Relaxed structures: InSb

Films of InSb with (110) faces were cut to different thicknesses. Each has the bulk's composition, and bare surfaces. The in-plane lattice was held at the bulk's, and all atoms relaxed.

The (110) surface of InSb (F-43m), 4.6 Å film, relaxed in PBEsol (VASP):
4
Lattice="6.5219 0 0 0 4.6117 0 0 0 15.3058" pbc="T T F"
Sb 1.882 0 6.176
In 3.009 2.306 7.342
In 6.27 0 7.964
Sb 5.143 2.306 9.13

The (110) surface of InSb (F-43m), 18.4 Å film, relaxed in PBEsol (VASP):
16
Lattice="6.5219 0 0 0 4.6117 0 0 0 29.1409" pbc="T T F"
Sb 1.504 0 6.203
In 2.855 2.306 7.077
In 0.123 0 8.683
Sb 5.006 2.306 8.867
Sb 1.697 0 11.057
In 3.336 2.306 11.165
In 0.076 0 13.369
Sb 4.97 2.306 13.461
Sb 1.709 0 15.68
In 3.337 2.306 15.772
In 0.075 0 17.975
Sb 4.958 2.306 18.084
Sb 1.745 0 20.274
In 3.384 2.306 20.458
In 6.115 0 22.063
Sb 4.765 2.306 22.938
